V17Au3Sn6 (P31m)

The starting structure is that of Li17Ag3Sn6 (P31m), with Li replaced by V, and Ag replaced by Au.

VASP relaxed the atoms and the lattice in PBE, with PBE PAW potentials (V_pv, Sn_d, Au), a 520 eV cutoff, Gaussian smearing of 0.1 eV and 4×4×3 k-points along the computed cell's own vectors. The spins are collinear and spin–orbit coupling is left out, so no moment has an orbital part. An atom's moment is the part within a sphere round it, so the atoms' moments needn't add up to the cell's. In a test, such moments on V to Ni lay typically 0.2 to 0.4 μB from measured ordered moments. In a test, a search of spin orders like the one below ended with antiparallel spins for three in four known antiferromagnets, and with parallel ones for seven in eight ferromagnets.

Computing times, on virtual CPUs of a shared Intel Xeon server
Method | k-points | Work | Runs | Total CPU time
PBE (VASP) | 4×4×3 | 1 cell of 26 atoms, relaxed | 6 | 46 h
A total includes any relaxation, mostly from another method's geometry, and further runs for band edges, spin states, other properties or references, whose cells and meshes can differ.

The atoms moved far, or the cell changed much in shape, as it relaxed. So its bonds may not be those of the starting structure. The PBE formation energy is against the pure elements, each relaxed by the same method, and has no fitted corrections. In a test on known compounds, such values lay typically 0.05 eV per atom from measured enthalpies, and over 0.18 in one case of ten.

The crystal is trigonal (P31m). Its 26-atom cell in JSON:
{"lattice_angstrom": [[7.5862, 0.0, 0.0], [-3.7931, 6.5698, 0.0], [0.0, 0.0, 8.3152]], "species": ["V", "V", "V", "V", "V", "V", "V", "V", "V", "V", "V", "V", "V", "V", "V", "V", "V", "Sn", "Sn", "Sn", "Sn", "Sn", "Sn", "Au", "Au", "Au"], "fractional": [[0.0, 0.3599, 0.3078], [0.3599, 0.0, 0.3078], [0.6398, 0.0, 0.8303], [0.0, 0.6629, 0.1779], [0.3371, 0.3371, 0.1779], [0.6401, 0.6401, 0.3078], [0.3333, 0.6667, 0.729], [0.0, 0.3546, 0.6457], [0.3333, 0.6667, 0.4037], [0.3546, 0.0, 0.6457], [0.0, 0.6398, 0.8303], [0.6667, 0.3333, 0.4037], [0.3602, 0.3602, 0.8303], [0.6629, 0.0, 0.1779], [0.6454, 0.6454, 0.6457], [0.6667, 0.3333, 0.729], [0.0, 0.0, 0.7344], [0.0, 0.6964, 0.5052], [0.6964, 0.0, 0.5052], [0.2796, 0.0, 0.9726], [0.3036, 0.3036, 0.5052], [0.0, 0.2796, 0.9726], [0.7204, 0.7204, 0.9726], [0.0, 0.0, 0.2757], [0.3333, 0.6667, 0.072], [0.6667, 0.3333, 0.072]]}

Spin moments in μB, in the same order of atoms:
PBE: −0.18 −0.18 −0.30 0.62 0.62 −0.18 0.00 0.09 −0.02 0.09 −0.30 −0.02 −0.30 0.62 0.09 0.00 0.60 0.00 0.00 −0.01 0.00 −0.01 −0.01 0.01 0.03 0.03

Net spin moment of the 26-atom cell: PBE gives 1.51 μB
Formation energy: PBE gives 0.073 eV/atom
Volume: PBE gives 15.94 Å³ per atom

In PBE the state given has antiparallel spins that don't cancel, and no gap or one of under 0.1 eV. Its spins started with sizes of 2.5 μB on V. The crystal was first relaxed from a start with parallel spins, and one other pattern of signs was then tried at that geometry. The first state is the one given. The other had antiparallel spins that don't cancel, with a net moment of 0.11 μB for this cell, and lay 1 meV per atom of V above it. So small a difference leaves the true order open. The relaxation kept the symmetry of the atoms and their starting spins. Any distortions of under 0.02 Å were then averaged out.

As the formation energy is positive, the crystal is unstable against its elements in this method.